Relaxed structures: BaAgAuF6

In BaAgAuF6, every Ag atom was replaced by Na, K or Cu. Each began in the structure of BaAgAuF6, and the atoms and the lattice relaxed within its symmetry.

BaAgAuF6 (C2), relaxed in r2SCAN+D3(BJ):
{"group": "C2", "cell": {"a": 8.011, "b": 5.721, "c": 7.704, "beta": 120.14}, "sites": [["Ag", "2b", 0, 0.0029, 0.5], ["Au", "2b", 0, 0.5048, 0.5], ["Ba", "2a", 0, 0.7005, 0], ["F", "4c", 0.1321, 0.9933, 0.8213], ["F", "4c", 0.1622, 0.5078, 0.3788], ["F", "4c", 0.2207, 0.5073, 0.7682]]}

BaAgAuF6 (C2), relaxed in HSE03:
{"group": "C2", "cell": {"a": 8.175, "b": 6.094, "c": 7.761, "beta": 120.24}, "sites": [["Ag", "2b", 0, 0.9987, 0.5], ["Au", "2b", 0, 0.4923, 0.5], ["Ba", "2a", 0, 0.7778, 0], ["F", "4c", 0.0162, 0.4909, 0.2634], ["F", "4c", 0.1647, 0.0077, 0.8215], ["F", "4c", 0.2297, 0.9914, 0.3426]]}

BaNaAuF6 (C2), unstable to distortion according to a learned potential, relaxed in PBEsol:
{"group": "C2", "cell": {"a": 7.618, "b": 6.053, "c": 7.732, "beta": 119.39}, "sites": [["Au", "2a", 0, 0.4912, 0], ["Ba", "2b", 0, 0.7985, 0.5], ["F", "4c", 0.0394, 0.4943, 0.2642], ["F", "4c", 0.1838, 0.031, 0.3261], ["F", "4c", 0.2118, 0.9867, 0.8822], ["Na", "2a", 0, 0.9988, 0]]}

BaNaAuF6 (C2), unstable to distortion according to a learned potential, relaxed in r2SCAN+D3(BJ):
{"group": "C2", "cell": {"a": 7.642, "b": 5.869, "c": 7.724, "beta": 119.43}, "sites": [["Au", "2b", 0, 0.5128, 0.5], ["Ba", "2a", 0, 0.6947, 0], ["F", "4c", 0.131, 0.9783, 0.8198], ["F", "4c", 0.1789, 0.5169, 0.3923], ["F", "4c", 0.2147, 0.509, 0.7694], ["Na", "2b", 0, 0.0091, 0.5]]}

BaNaAuF6 (C2), unstable to distortion according to a learned potential, relaxed in HSE06:
{"group": "C2", "cell": {"a": 7.696, "b": 6.175, "c": 7.722, "beta": 118.53}, "sites": [["Au", "2b", 0, 0.4832, 0.5], ["Ba", "2a", 0, 0.7895, 0], ["F", "4c", 0.0389, 0.4882, 0.7621], ["F", "4c", 0.1807, 0.0263, 0.8227], ["F", "4c", 0.2193, 0.9761, 0.3906], ["Na", "2b", 0, 0.9949, 0.5]]}

BaNaAuF6 (C2), unstable to distortion according to a learned potential, relaxed in HSE03:
{"group": "C2", "cell": {"a": 7.695, "b": 6.175, "c": 7.729, "beta": 118.57}, "sites": [["Au", "2b", 0, 0.4833, 0.5], ["Ba", "2a", 0, 0.7893, 0], ["F", "4c", 0.0397, 0.4883, 0.7624], ["F", "4c", 0.1809, 0.0262, 0.8225], ["F", "4c", 0.2191, 0.9762, 0.3908], ["Na", "2b", 0, 0.995, 0.5]]}

BaKAuF6 (started in C2), unstable to distortion according to a learned potential, relaxed in PBEsol (doubtful: it relaxed to a cell whose proportions differ from the given one's by over 8%):
{"group": "F222", "cell": {"a": 6.36, "b": 7.505, "c": 14.344}, "sites": [["Au", "4d", 0.25, 0.25, 0.75], ["Ba", "4a", 0, 0, 0], ["F", "8h", 0.25, 0.25, 0.0648], ["F", "16k", 0.2466, 0.0641, 0.8421], ["K", "4c", 0.25, 0.25, 0.25]]}

BaKAuF6 (C2), unstable to distortion according to a learned potential, relaxed in r2SCAN+D3(BJ):
{"group": "C2", "cell": {"a": 7.548, "b": 6.261, "c": 8.114, "beta": 117.68}, "sites": [["Au", "2b", 0, 0.4971, 0.5], ["Ba", "2a", 0, 0.7473, 0], ["F", "4c", 0.0935, 0.4994, 0.3167], ["F", "4c", 0.1823, 0.9975, 0.8653], ["F", "4c", 0.2235, 0.9948, 0.3167], ["K", "2b", 0, 0.9971, 0.5]]}

BaCuAuF6 (C2), spin-polarized, relaxed in PBEsol:
{"group": "C2", "cell": {"a": 7.751, "b": 5.703, "c": 7.434, "beta": 120.66}, "sites": [["Au", "2b", 0, 0.4933, 0.5], ["Ba", "2a", 0, 0.8031, 0], ["Cu", "2b", 0, 0.9961, 0.5], ["F", "4c", 0.1119, 0.4954, 0.8086], ["F", "4c", 0.1922, 0.0023, 0.7795], ["F", "4c", 0.1934, 0.9804, 0.4124]]}

BaCuAuF6 (C2), spin-polarized, relaxed in r2SCAN+D3(BJ):
{"group": "C2", "cell": {"a": 7.697, "b": 5.623, "c": 7.442, "beta": 119.67}, "sites": [["Au", "2b", 0, 0.4929, 0.5], ["Ba", "2a", 0, 0.8134, 0], ["Cu", "2b", 0, 0.9947, 0.5], ["F", "4c", 0.1087, 0.4933, 0.8082], ["F", "4c", 0.1868, 0.9812, 0.404], ["F", "4c", 0.196, 0.9994, 0.7733]]}

BaCuAuF6 (C2), spin-polarized, relaxed in HSE06:
{"group": "C2", "cell": {"a": 7.701, "b": 6.085, "c": 7.574, "beta": 120.39}, "sites": [["Au", "2b", 0, 0.4957, 0.5], ["Ba", "2a", 0, 0.7879, 0], ["Cu", "2b", 0, 0.9984, 0.5], ["F", "4c", 0.1173, 0.5047, 0.8049], ["F", "4c", 0.1854, 0.9638, 0.4036], ["F", "4c", 0.1986, 0.015, 0.7703]]}

BaCuAuF6 (C2), spin-polarized, relaxed in HSE03:
{"group": "C2", "cell": {"a": 7.707, "b": 6.089, "c": 7.576, "beta": 120.43}, "sites": [["Au", "2a", 0, 0.5029, 0], ["Ba", "2b", 0, 0.7948, 0.5], ["Cu", "2a", 0, 0.0053, 0], ["F", "4c", 0.1177, 0.5117, 0.3051], ["F", "4c", 0.1853, 0.9713, 0.9041], ["F", "4c", 0.1983, 0.0216, 0.2705]]}

BaKAuF6 (C2), held on the lattice of BaAgAuF6, relaxed in r2SCAN:
{"group": "C2", "cell": {"a": 8.049, "b": 5.783, "c": 7.743, "beta": 120.37}, "sites": [["Au", "2b", 0, 0.4888, 0.5], ["Ba", "2a", 0, 0.7604, 0], ["F", "4c", 0.072, 0.4814, 0.2995], ["F", "4c", 0.1829, 0.0126, 0.866], ["F", "4c", 0.2266, 0.9995, 0.3247], ["K", "2b", 0, 0.9888, 0.5]]}

BaKAuF6 (C2), held on the lattice of BaAgAuF6, relaxed in PBEsol:
{"group": "C2", "cell": {"a": 8.062, "b": 5.787, "c": 7.688, "beta": 121.05}, "sites": [["Au", "2b", 0, 0.4908, 0.5], ["Ba", "2a", 0, 0.7577, 0], ["F", "4c", 0.0721, 0.482, 0.299], ["F", "4c", 0.1846, 0.0089, 0.8694], ["F", "4c", 0.2249, 0.0019, 0.3213], ["K", "2b", 0, 0.9908, 0.5]]}

BaKAuF6 (C2), held on the lattice of BaAgAuF6, relaxed in r2SCAN+D3(BJ):
{"group": "C2", "cell": {"a": 8.01, "b": 5.721, "c": 7.71, "beta": 120.19}, "sites": [["Au", "2b", 0, 0.4841, 0.5], ["Ba", "2a", 0, 0.7687, 0], ["F", "4c", 0.0627, 0.4774, 0.2914], ["F", "4c", 0.1832, 0.0202, 0.8647], ["F", "4c", 0.2249, 0.9967, 0.3325], ["K", "2b", 0, 0.9836, 0.5]]}

BaKAuF6 (C2), held on the lattice of BaAgAuF6, relaxed in HSE06:
{"group": "C2", "cell": {"a": 8.169, "b": 6.096, "c": 7.788, "beta": 120.57}, "sites": [["Au", "2a", 0, 0.5012, 0], ["Ba", "2b", 0, 0.7675, 0.5], ["F", "4c", 0.0672, 0.4991, 0.7997], ["F", "4c", 0.183, 0.0176, 0.3687], ["F", "4c", 0.2323, 0.0042, 0.8225], ["K", "2a", 0, 0.002, 0]]}

BaKAuF6 (C2), held on the lattice of BaAgAuF6, relaxed in HSE03:
{"group": "C2", "cell": {"a": 8.171, "b": 6.091, "c": 7.784, "beta": 120.5}, "sites": [["Au", "2a", 0, 0.5007, 0], ["Ba", "2b", 0, 0.7679, 0.5], ["F", "4c", 0.0669, 0.4986, 0.7992], ["F", "4c", 0.1833, 0.0186, 0.3686], ["F", "4c", 0.2322, 0.0038, 0.8231], ["K", "2a", 0, 0.0018, 0]]}
